Triclinic MgZnI3Br from first principles

MgZnI3Br was modelled from BeZnI4 (I222) by replacing 25% of the I by Br in an ordered pattern, then replacing Be by Mg.

Method
Our DFT code relaxed the cell in rVV10, with our DFT code's soft PAW datasets, plane waves to 420 eV, Gaussian smearing of 0.1 eV. A copy was also relaxed with the hybrid HSE06+D3(BJ) (our DFT code) and r2SCAN+D3(BJ) (our DFT code).

Computing times, on virtual CPUs of a shared AMD EPYC server
Method | k-points | One run
rVV10 (our DFT code) | 7×7×9 | 2.2 min on 2 CPUs
r2SCAN+D3(BJ) (our DFT code) | 7×7×9 | 2.6 min on 2 CPUs
SCAN0 (VASP) | 3×3×3 | not given
HSE06+D3(BJ) (our DFT code) | 7×7×9 | 2.1 min on 12 CPUs
One run is the wall time to compute the 6-atom cell from scratch, at fixed geometry with those k-points, plus any analysis of its bands, orbitals and charges, which differs between methods. Semilocal runs correct the energies, forces and stresses of SCAN0 (VASP) for a coarse k-mesh, and a single run's time leaves them out.

Spin-orbit coupling is left out of the properties listed below, though the crystal holds I. The formation energy's elemental references include the Br2 molecule and the I2 molecule. HSE06+D3(BJ) (our DFT code): In tests on layered crystals, this functional made a layer's own lattice about 1% too small, and put the layers about 3% too close. The geometry comes from the rVV10 functional, which tends to make lattice constants too large, by up to about 3%.

Structure
The crystal is triclinic, P1 (No. 1), with a = 5.768 Å, b = 6.673 Å, c = 7.269 Å, α = 116.8°, β = 112.9°, γ = 90.6°. Its sites are Mg (0.980, 0.491, 0.990); Zn (0.000, 0.001, 0.001); Br (0.644, 0.116, 0.761); I (0.116, 0.630, 0.733), (0.385, 0.371, 0.251), (0.875, 0.891, 0.265). Mg has 1 Br at 2.53 and 3 I at 2.77 Å; Zn has 1 Br at 2.51 and 3 I at 2.65 to 2.66 Å.

Properties
Property | rVV10 | HSE06+D3(BJ) | r2SCAN+D3(BJ)
Band gap (eV) | 2.87 | 4.44 | 4.05
Formation energy (eV/atom) | −1.174 | −1.252 | −1.227
Volume per atom (Å³) | 37.36 | 35.75 | 38.39
Bulk modulus (GPa) | 10 | n/a | n/a
Harmonic-mean electron mass (m_e) | n/a | 0.331 | 0.392
Shear modulus (GPa) | 4 | n/a | n/a

In rVV10 the gap is nearly direct; the valence edge is mainly I p; the conduction edge is mainly Zn s and I p.

Stability
At 0 K, rVV10 finds no imaginary vibration at the zone centre.